Triclinic Zn4Se3SF4 from first principles

Zn4Se3SF4 was derived from ZnSeF (C2) by replacing 25% of the Se by S in an ordered pattern.

The geometry is from r2SCAN (500 eV cutoff). Single-point runs followed with the hybrid HSE06. Values from PBEsol and the machine-learned potential PET-MAD-S 1.6+D3(BJ) follow a separate relaxation.

Computing times, on virtual CPUs of a shared AMD EPYC server
Method | k-points | One run
r2SCAN | 5×4×4 | 2.5 min on 1 CPU
PBEsol | 5×4×4 | 2.6 min on 1 CPU
r2SCAN+D3(BJ) | 5×4×4 | 1.7 min on 1 CPU
HSE06 | 3×3×2 | 1.9 min on 1 CPU
PET-MAD-S 1.6+D3(BJ) | n/a | under 1 s on 1 CPU
One run is the wall time to compute the 12-atom cell from scratch, at fixed geometry with those k-points, plus any analysis of its bands, orbitals and charges, which differs between methods.

The formation energy's elemental references include the S8 molecule.

The crystal is triclinic (P1). Its primitive cell in extended XYZ format, in Å:
12
Lattice="2.7743 -2.1638 -4.7786 -3.8104 -5.0519 -0.0832 -3.8978 2.8527 -4.5783" pbc="T T T"
F -2.076 -1.634 -4.708
F -7.199 -1.641 -4.684
F -0.524 -2.501 -7.105
F -1.869 -5.374 -2.546
Zn -5.053 -4.23 -7.7
Zn -2.655 -2.058 -2.927
Zn -3.675 -5.168 -1.873
Zn -2.345 -2.337 -6.473
S -4.531 -3.397 -3.07
Se -3.226 -0.563 -7.849
Se -3.118 -4.635 -6.291
Se -0.685 -2.388 -1.575

Property | r2SCAN | HSE06 | PBEsol | PET-MAD-S 1.6+D3(BJ)
Band gap (eV) | 1.84 | 2.58 | 1.48 | n/a
Formation energy (eV/atom) | −1.463 | n/a | −1.271 | −1.477
Volume per atom (Å³) | 20.66 | n/a | 20.60 | 19.78
Mean static permittivity | 5.9 | n/a | 6.5 | n/a
Bulk modulus (GPa) | n/a | n/a | 15 | 19
Harmonic-mean electron mass (m_e) | 0.515 | n/a | 0.537 | n/a

In r2SCAN the gap is indirect; the conduction edge is mainly Se p.

At 0 K, r2SCAN finds no imaginary vibration at the zone centre.